Crystal record: Ag6AsPS6 (R3)

Ag6AsPS6 was built from Ag3AsSe3 (R3c) by replacing Se by S, then replacing 50% of the As by P in an ordered pattern.

Method
VASP relaxed the cell in PBEsol, with PBE PAW potentials (P, S, As, Ag), a 450 eV cutoff, Gaussian smearing of 0.02 eV. That geometry also served for the hybrid HSE06@PBE (GPAW) and SCAN (VASP). A copy was also relaxed with the machine-learned potential PET-OMat-S.

Computing times, on virtual CPUs of a shared server
Method | k-points | One run
PBEsol (VASP) | 4×4×4 | not given
SCAN (VASP) | 4×4×4 | not given
HSE06@PBE (GPAW) | 2×2×2 | 1.9 min on 4 CPUs
PET-OMat-S | n/a | under 1 s on 1 CPU
One run is the wall time to compute the 14-atom cell from scratch, at fixed geometry with those k-points, plus any analysis of its bands, orbitals and charges, which differs between methods.

The formation energy's elemental references include orthorhombic P and the S8 molecule.

Structure
The crystal is trigonal, R3 (No. 146, hexagonal axes), with a = 10.576 Å, c = 8.805 Å. Its sites are P 3a (0, 0, 0.504); As 3a (0, 0, 0.993); S 9b (0.1208, 0.2188, 0.120), 9b (0.0976, 0.2074, 0.620); Ag 9b (0.2892, 0.0213, 0.304), 9b (0.6152, 0.0229, 0.102). Ag has 3 S at 2.42 to 2.65 Å; As has 3 S at 2.30 Å; P has 3 S at 2.16 Å.

Properties
Property | Method and value
Band gap (eV) | PBEsol gives 0.95, HSE06@PBE gives 1.81, SCAN gives 1.25
Formation energy (eV/atom) | PBEsol gives −0.096, PET-OMat-S gives −0.110
Volume per atom (Å³) | PBEsol gives 20.31, PET-OMat-S gives 22.43
Bulk modulus (GPa) | PET-OMat-S gives 25
Harmonic-mean electron mass (m_e) | PBEsol gives 0.453
Harmonic-mean hole mass (m_e) | PBEsol gives 0.51

In PBEsol the gap is indirect; the valence edge is mainly S p and Ag d.

Stability
At 0 K, PET-OMat-S finds no imaginary vibration at the zone centre.